Relaxed structures: ZrNb2N3

One point defect at a time was put into ZrNb2N3: N vacancy (site 1 of 3); N vacancy (site 2 of 3); Nb-on-Zr antisite. The perfect cell has 48 atoms. Its lattice was held, and the atoms relaxed.

ZrNb2N3 (P-6m2), relaxed in r2SCAN:
{"group": "P-6m2", "cell": {"a": 3.028, "c": 16.727}, "sites": [["N", "2h", "1/3", "2/3", 0.0802], ["N", "2h", "1/3", "2/3", 0.2548], ["N", "2h", "1/3", "2/3", 0.4175], ["Nb", "1a", 0, 0, 0], ["Nb", "1f", "2/3", "1/3", 0.5], ["Nb", "2g", 0, 0, 0.3341], ["Zr", "2i", "2/3", "1/3", 0.1674]]}

ZrNb2N3 (P-6m2), relaxed in PBEsol:
{"group": "P-6m2", "cell": {"a": 3.013, "c": 16.534}, "sites": [["N", "2i", "2/3", "1/3", 0.0803], ["N", "2i", "2/3", "1/3", 0.2549], ["N", "2i", "2/3", "1/3", 0.4177], ["Nb", "1a", 0, 0, 0], ["Nb", "1d", "1/3", "2/3", 0.5], ["Nb", "2g", 0, 0, 0.3343], ["Zr", "2h", "1/3", "2/3", 0.1677]]}

ZrNb2N3 (P-6m2), relaxed in r2SCAN+rVV10:
{"group": "P-6m2", "cell": {"a": 3.022, "c": 16.696}, "sites": [["N", "2h", "1/3", "2/3", 0.0802], ["N", "2h", "1/3", "2/3", 0.2547], ["N", "2h", "1/3", "2/3", 0.4175], ["Nb", "1a", 0, 0, 0], ["Nb", "1f", "2/3", "1/3", 0.5], ["Nb", "2g", 0, 0, 0.3341], ["Zr", "2i", "2/3", "1/3", 0.1674]]}

A neutral N vacancy (site 1 of 3) in ZrNb2N3 (P-6m2), 48-atom cell, relaxed in r2SCAN:
{"group": "P3m1", "cell": {"a": 6.056, "c": 16.727}, "sites": [["N", "1a", 0, 0, 0.08], ["N", "1a", 0, 0, 0.2551], ["N", "1a", 0, 0, 0.4182], ["N", "1a", 0, 0, 0.5847], ["N", "1a", 0, 0, 0.9196], ["N", "3d", 0.0002, 0.5001, 0.2548], ["N", "3d", 0.0003, 0.5002, 0.0799], ["N", "3d", 0.0013, 0.5006, 0.9195], ["N", "3d", 0.5002, 0.0005, 0.4179], ["N", "3d", 0.5003, 0.0006, 0.7442], ["N", "3d", 0.5009, 0.0018, 0.5823], ["Nb", "1b", "1/3", "2/3", 0.5008], ["Nb", "1c", "2/3", "1/3", 0.3343], ["Nb", "1c", "2/3", "1/3", 0.6665], ["Nb", "1c", "2/3", "1/3", 0.9998], ["Nb", "3d", 0.1662, 0.3323, 0.9994], ["Nb", "3d", 0.1666, 0.3331, 0.3345], ["Nb", "3d", 0.1687, 0.3374, 0.6667], ["Nb", "3d", 0.333, 0.1665, 0.5012], ["Zr", "1b", "1/3", "2/3", 0.167], ["Zr", "1b", "1/3", "2/3", 0.8307], ["Zr", "3d", 0.3339, 0.1669, 0.1671], ["Zr", "3d", 0.3367, 0.1684, 0.8317]]}

A neutral N vacancy (site 1 of 3) in ZrNb2N3 (P-6m2), 48-atom cell, relaxed in PBEsol:
{"group": "P3m1", "cell": {"a": 6.026, "c": 16.534}, "sites": [["N", "1a", 0, 0, 0.08], ["N", "1a", 0, 0, 0.2553], ["N", "1a", 0, 0, 0.4184], ["N", "1a", 0, 0, 0.5848], ["N", "1a", 0, 0, 0.9192], ["N", "3d", 0.0002, 0.5001, 0.255], ["N", "3d", 0.0003, 0.5001, 0.08], ["N", "3d", 0.0007, 0.5003, 0.9195], ["N", "3d", 0.5003, 0.0005, 0.7441], ["N", "3d", 0.5003, 0.0006, 0.4181], ["N", "3d", 0.5005, 0.0011, 0.5821], ["Nb", "1b", "1/3", "2/3", 0.5007], ["Nb", "1c", "2/3", "1/3", 0.3345], ["Nb", "1c", "2/3", "1/3", 0.6662], ["Nb", "1c", "2/3", "1/3", 0.9999], ["Nb", "3d", 0.1662, 0.3325, 0.9993], ["Nb", "3d", 0.1666, 0.3331, 0.3347], ["Nb", "3d", 0.1686, 0.3371, 0.6662], ["Nb", "3d", 0.3329, 0.1665, 0.5012], ["Zr", "1b", "1/3", "2/3", 0.1672], ["Zr", "1b", "1/3", "2/3", 0.8306], ["Zr", "3d", 0.3336, 0.1668, 0.1674], ["Zr", "3d", 0.3364, 0.1682, 0.8317]]}

A neutral N vacancy (site 1 of 3) in ZrNb2N3 (P-6m2), 48-atom cell, relaxed in r2SCAN+rVV10:
{"group": "P3m1", "cell": {"a": 6.045, "c": 16.696}, "sites": [["N", "1a", 0, 0, 0.08], ["N", "1a", 0, 0, 0.255], ["N", "1a", 0, 0, 0.4182], ["N", "1a", 0, 0, 0.5847], ["N", "1a", 0, 0, 0.9196], ["N", "3d", 0.0002, 0.5001, 0.2548], ["N", "3d", 0.0003, 0.5002, 0.08], ["N", "3d", 0.0012, 0.5006, 0.9195], ["N", "3d", 0.5002, 0.0005, 0.4179], ["N", "3d", 0.5003, 0.0007, 0.7443], ["N", "3d", 0.5009, 0.0017, 0.5824], ["Nb", "1b", "1/3", "2/3", 0.5008], ["Nb", "1c", "2/3", "1/3", 0.3343], ["Nb", "1c", "2/3", "1/3", 0.6665], ["Nb", "1c", "2/3", "1/3", 0.9997], ["Nb", "3d", 0.1662, 0.3324, 0.9994], ["Nb", "3d", 0.1666, 0.3331, 0.3345], ["Nb", "3d", 0.1686, 0.3371, 0.6667], ["Nb", "3d", 0.333, 0.1665, 0.5012], ["Zr", "1b", "1/3", "2/3", 0.167], ["Zr", "1b", "1/3", "2/3", 0.8308], ["Zr", "3d", 0.3339, 0.1669, 0.1672], ["Zr", "3d", 0.3365, 0.1683, 0.8317]]}

A neutral N vacancy (site 2 of 3) in ZrNb2N3 (P-6m2), 48-atom cell, relaxed in r2SCAN:
{"group": "P3m1", "cell": {"a": 6.056, "c": 16.727}, "sites": [["N", "1a", 0, 0, 0.08], ["N", "1a", 0, 0, 0.2557], ["N", "1a", 0, 0, 0.4207], ["N", "1a", 0, 0, 0.7417], ["N", "1a", 0, 0, 0.9192], ["N", "3d", 0.0001, 0.5001, 0.08], ["N", "3d", 0.0002, 0.5001, 0.2555], ["N", "3d", 0.003, 0.5015, 0.4178], ["N", "3d", 0.5004, 0.0007, 0.5823], ["N", "3d", 0.5004, 0.0008, 0.9191], ["N", "3d", 0.5023, 0.0046, 0.7453], ["Nb", "1b", "1/3", "2/3", 0.501], ["Nb", "1c", "2/3", "1/3", 0.3355], ["Nb", "1c", "2/3", "1/3", 0.6651], ["Nb", "1c", "2/3", "1/3", 0.9996], ["Nb", "3d", 0.1666, 0.3332, 0.3353], ["Nb", "3d", 0.1668, 0.3336, 0.9995], ["Nb", "3d", 0.1686, 0.3373, 0.6644], ["Nb", "3d", 0.3371, 0.1686, 0.5022], ["Zr", "1b", "1/3", "2/3", 0.1675], ["Zr", "1b", "1/3", "2/3", 0.8308], ["Zr", "3d", 0.3312, 0.1656, 0.8312], ["Zr", "3d", 0.3332, 0.1666, 0.1676]]}

A neutral N vacancy (site 2 of 3) in ZrNb2N3 (P-6m2), 48-atom cell, relaxed in PBEsol:
{"group": "P3m1", "cell": {"a": 6.026, "c": 16.534}, "sites": [["N", "1a", 0, 0, 0.0801], ["N", "1a", 0, 0, 0.2559], ["N", "1a", 0, 0, 0.421], ["N", "1a", 0, 0, 0.7413], ["N", "1a", 0, 0, 0.9191], ["N", "3d", 0.0002, 0.5001, 0.0801], ["N", "3d", 0.0002, 0.5001, 0.2557], ["N", "3d", 0.0028, 0.5014, 0.4178], ["N", "3d", 0.5003, 0.0005, 0.919], ["N", "3d", 0.5003, 0.0006, 0.5822], ["N", "3d", 0.5023, 0.0046, 0.7452], ["Nb", "1b", "1/3", "2/3", 0.5012], ["Nb", "1c", "2/3", "1/3", 0.3357], ["Nb", "1c", "2/3", "1/3", 0.6648], ["Nb", "1c", "2/3", "1/3", 0.9995], ["Nb", "3d", 0.1666, 0.3331, 0.3356], ["Nb", "3d", 0.1668, 0.3336, 0.9995], ["Nb", "3d", 0.1688, 0.3376, 0.6645], ["Nb", "3d", 0.337, 0.1685, 0.502], ["Zr", "1b", "1/3", "2/3", 0.1678], ["Zr", "1b", "1/3", "2/3", 0.8305], ["Zr", "3d", 0.3316, 0.1658, 0.8308], ["Zr", "3d", 0.3333, 0.1667, 0.1679]]}

A neutral N vacancy (site 2 of 3) in ZrNb2N3 (P-6m2), 48-atom cell, relaxed in r2SCAN+rVV10:
{"group": "P3m1", "cell": {"a": 6.045, "c": 16.696}, "sites": [["N", "1a", 0, 0, 0.08], ["N", "1a", 0, 0, 0.2556], ["N", "1a", 0, 0, 0.4207], ["N", "1a", 0, 0, 0.7417], ["N", "1a", 0, 0, 0.9192], ["N", "3d", 0.0001, 0.5001, 0.08], ["N", "3d", 0.0002, 0.5001, 0.2555], ["N", "3d", 0.0029, 0.5015, 0.4178], ["N", "3d", 0.5003, 0.0007, 0.5823], ["N", "3d", 0.5004, 0.0007, 0.919], ["N", "3d", 0.5023, 0.0046, 0.7453], ["Nb", "1b", "1/3", "2/3", 0.501], ["Nb", "1c", "2/3", "1/3", 0.3356], ["Nb", "1c", "2/3", "1/3", 0.6651], ["Nb", "1c", "2/3", "1/3", 0.9996], ["Nb", "3d", 0.1666, 0.3332, 0.3354], ["Nb", "3d", 0.1668, 0.3337, 0.9995], ["Nb", "3d", 0.1685, 0.3371, 0.6644], ["Nb", "3d", 0.3369, 0.1684, 0.5022], ["Zr", "1b", "1/3", "2/3", 0.1675], ["Zr", "1b", "1/3", "2/3", 0.8308], ["Zr", "3d", 0.3312, 0.1656, 0.8312], ["Zr", "3d", 0.3332, 0.1666, 0.1677]]}

A neutral Nb-on-Zr antisite in ZrNb2N3 (P-6m2), 48-atom cell, relaxed in r2SCAN:
{"group": "P3m1", "cell": {"a": 6.056, "c": 16.727}, "sites": [["N", "1c", "2/3", "1/3", 0.08], ["N", "1c", "2/3", "1/3", 0.2546], ["N", "1c", "2/3", "1/3", 0.4176], ["N", "1c", "2/3", "1/3", 0.5825], ["N", "1c", "2/3", "1/3", 0.7453], ["N", "1c", "2/3", "1/3", 0.9199], ["N", "3d", 0.1646, 0.3293, 0.7464], ["N", "3d", 0.1647, 0.3294, 0.9187], ["N", "3d", 0.1667, 0.3333, 0.2547], ["N", "3d", 0.1667, 0.3334, 0.4176], ["N", "3d", 0.1669, 0.3338, 0.0797], ["N", "3d", 0.167, 0.3339, 0.5829], ["Nb", "1a", 0, 0, 0.5002], ["Nb", "1a", 0, 0, 0.8327], ["Nb", "1b", "1/3", "2/3", 0.3341], ["Nb", "1b", "1/3", "2/3", 0.6664], ["Nb", "1b", "1/3", "2/3", 0.9997], ["Nb", "3d", 0.3326, 0.1663, 0.6661], ["Nb", "3d", 0.3326, 0.1663, 0.9998], ["Nb", "3d", 0.3333, 0.1667, 0.3341], ["Nb", "3d", 0.5, 0, 0.5002], ["Zr", "1a", 0, 0, 0.1671], ["Zr", "3d", 0.5001, 0.0001, 0.1671], ["Zr", "3d", 0.5005, 0.0009, 0.8327]]}

A neutral Nb-on-Zr antisite in ZrNb2N3 (P-6m2), 48-atom cell, relaxed in PBEsol:
{"group": "P3m1", "cell": {"a": 6.026, "c": 16.534}, "sites": [["N", "1c", "2/3", "1/3", 0.0801], ["N", "1c", "2/3", "1/3", 0.2548], ["N", "1c", "2/3", "1/3", 0.4178], ["N", "1c", "2/3", "1/3", 0.5824], ["N", "1c", "2/3", "1/3", 0.7451], ["N", "1c", "2/3", "1/3", 0.9197], ["N", "3d", 0.1643, 0.3286, 0.9183], ["N", "3d", 0.1643, 0.3287, 0.7464], ["N", "3d", 0.1667, 0.3333, 0.2549], ["N", "3d", 0.1667, 0.3334, 0.4179], ["N", "3d", 0.167, 0.334, 0.0798], ["N", "3d", 0.167, 0.3341, 0.5828], ["Nb", "1a", 0, 0, 0.5003], ["Nb", "1a", 0, 0, 0.8324], ["Nb", "1b", "1/3", "2/3", 0.3343], ["Nb", "1b", "1/3", "2/3", 0.6664], ["Nb", "1b", "1/3", "2/3", 0.9995], ["Nb", "3d", 0, 0.5, 0.5002], ["Nb", "3d", 0.3327, 0.1663, 0.6659], ["Nb", "3d", 0.3327, 0.1664, 0.9997], ["Nb", "3d", 0.3333, 0.1667, 0.3343], ["Zr", "1a", 0, 0, 0.1673], ["Zr", "3d", 0.5, 0.0001, 0.1673], ["Zr", "3d", 0.5004, 0.0009, 0.8324]]}

A neutral Nb-on-Zr antisite in ZrNb2N3 (P-6m2), 48-atom cell, relaxed in r2SCAN+rVV10:
{"group": "P3m1", "cell": {"a": 6.045, "c": 16.696}, "sites": [["N", "1a", 0, 0, 0.0801], ["N", "1a", 0, 0, 0.2546], ["N", "1a", 0, 0, 0.4176], ["N", "1a", 0, 0, 0.5825], ["N", "1a", 0, 0, 0.7453], ["N", "1a", 0, 0, 0.9199], ["N", "3d", 0, 0.5, 0.2547], ["N", "3d", 0.004, 0.502, 0.9187], ["N", "3d", 0.0041, 0.502, 0.7464], ["N", "3d", 0.5, 0.0001, 0.4176], ["N", "3d", 0.5003, 0.0005, 0.0798], ["N", "3d", 0.5003, 0.0006, 0.5829], ["Nb", "1b", "1/3", "2/3", 0.5002], ["Nb", "1b", "1/3", "2/3", 0.8327], ["Nb", "1c", "2/3", "1/3", 0.3341], ["Nb", "1c", "2/3", "1/3", 0.6664], ["Nb", "1c", "2/3", "1/3", 0.9997], ["Nb", "3d", 0.1667, 0.3333, 0.3341], ["Nb", "3d", 0.167, 0.3341, 0.9998], ["Nb", "3d", 0.167, 0.3341, 0.6661], ["Nb", "3d", 0.3333, 0.1667, 0.5002], ["Zr", "1b", "1/3", "2/3", 0.1671], ["Zr", "3d", 0.3324, 0.1662, 0.8327], ["Zr", "3d", 0.3332, 0.1666, 0.1671]]}
